Relaxed structures: Mo6SnPb

Biaxial strain was applied to Mo6SnPb in the (001) plane. Positive strain is tensile. The atoms and the rest of the lattice relaxed, so that the only stress is the imposed one.

Mo6SnPb (Pm-3), -1.5% biaxial strain in the (001) plane, relaxed in r2SCAN (VASP):
{"group": "Pmmm", "cell": {"a": 5.052, "b": 5.052, "c": 5.184}, "sites": [["Mo", "2j", 0.2517, 0, 0.5], ["Mo", "2o", 0.5, 0.2551, 0], ["Mo", "2r", 0, 0.5, 0.2546], ["Pb", "1a", 0, 0, 0], ["Sn", "1h", 0.5, 0.5, 0.5]]}

Mo6SnPb (Pm-3), -1.5% biaxial strain in the (001) plane, relaxed in PBEsol (Quantum ESPRESSO):
{"group": "Pmmm", "cell": {"a": 5.013, "b": 5.013, "c": 5.145}, "sites": [["Mo", "2j", 0.2515, 0, 0.5], ["Mo", "2o", 0.5, 0.2548, 0], ["Mo", "2r", 0, 0.5, 0.2543], ["Pb", "1a", 0, 0, 0], ["Sn", "1h", 0.5, 0.5, 0.5]]}

Mo6SnPb (Pm-3), -0.75% biaxial strain in the (001) plane, relaxed in r2SCAN (VASP):
{"group": "Pmmm", "cell": {"a": 5.09, "b": 5.09, "c": 5.156}, "sites": [["Mo", "2j", 0.2528, 0, 0.5], ["Mo", "2o", 0.5, 0.2546, 0], ["Mo", "2r", 0, 0.5, 0.2543], ["Pb", "1a", 0, 0, 0], ["Sn", "1h", 0.5, 0.5, 0.5]]}

Mo6SnPb (Pm-3), -0.75% biaxial strain in the (001) plane, relaxed in PBEsol (Quantum ESPRESSO):
{"group": "Pmmm", "cell": {"a": 5.051, "b": 5.051, "c": 5.117}, "sites": [["Mo", "2j", 0.2526, 0, 0.5], ["Mo", "2o", 0.5, 0.2543, 0], ["Mo", "2r", 0, 0.5, 0.254], ["Pb", "1a", 0, 0, 0], ["Sn", "1h", 0.5, 0.5, 0.5]]}

Mo6SnPb (Pm-3), +0.75% biaxial strain in the (001) plane, relaxed in r2SCAN (VASP):
{"group": "Pmmm", "cell": {"a": 5.102, "b": 5.167, "c": 5.167}, "sites": [["Mo", "2j", 0.2537, 0, 0.5], ["Mo", "2o", 0.5, 0.2555, 0], ["Mo", "2r", 0, 0.5, 0.2534], ["Pb", "1a", 0, 0, 0], ["Sn", "1h", 0.5, 0.5, 0.5]]}

Mo6SnPb (Pm-3), +0.75% biaxial strain in the (001) plane, relaxed in PBEsol (Quantum ESPRESSO):
{"group": "Pmmm", "cell": {"a": 5.064, "b": 5.128, "c": 5.128}, "sites": [["Mo", "2j", 0.2535, 0, 0.5], ["Mo", "2o", 0.5, 0.2552, 0], ["Mo", "2r", 0, 0.5, 0.2532], ["Pb", "1a", 0, 0, 0], ["Sn", "1h", 0.5, 0.5, 0.5]]}

Mo6SnPb (Pm-3), +1.5% biaxial strain in the (001) plane, relaxed in r2SCAN (VASP):
{"group": "Pmmm", "cell": {"a": 5.077, "b": 5.205, "c": 5.205}, "sites": [["Mo", "2j", 0.2535, 0, 0.5], ["Mo", "2o", 0.5, 0.2571, 0], ["Mo", "2r", 0, 0.5, 0.2526], ["Pb", "1a", 0, 0, 0], ["Sn", "1h", 0.5, 0.5, 0.5]]}

Mo6SnPb (Pm-3), +1.5% biaxial strain in the (001) plane, relaxed in PBEsol (Quantum ESPRESSO):
{"group": "Pmmm", "cell": {"a": 5.039, "b": 5.166, "c": 5.166}, "sites": [["Mo", "2j", 0.2533, 0, 0.5], ["Mo", "2o", 0.5, 0.2567, 0], ["Mo", "2r", 0, 0.5, 0.2525], ["Pb", "1a", 0, 0, 0], ["Sn", "1h", 0.5, 0.5, 0.5]]}

Mo6SnPb (Pm-3), +1.5% biaxial strain in the (001) plane, other dimensions held, relaxed in r2SCAN (VASP):
{"group": "Pmmm", "cell": {"a": 5.128, "b": 5.205, "c": 5.205}, "sites": [["Mo", "2j", 0.254, 0, 0.5], ["Mo", "2o", 0.5, 0.2562, 0], ["Mo", "2r", 0, 0.5, 0.2535], ["Pb", "1a", 0, 0, 0], ["Sn", "1h", 0.5, 0.5, 0.5]]}

Mo6SnPb (Pm-3), +1.5% biaxial strain in the (001) plane, other dimensions held, relaxed in PBEsol (Quantum ESPRESSO):
{"group": "Pmmm", "cell": {"a": 5.089, "b": 5.166, "c": 5.166}, "sites": [["Mo", "2j", 0.2538, 0, 0.5], ["Mo", "2o", 0.5, 0.2559, 0], ["Mo", "2r", 0, 0.5, 0.2534], ["Pb", "1a", 0, 0, 0], ["Sn", "1h", 0.5, 0.5, 0.5]]}
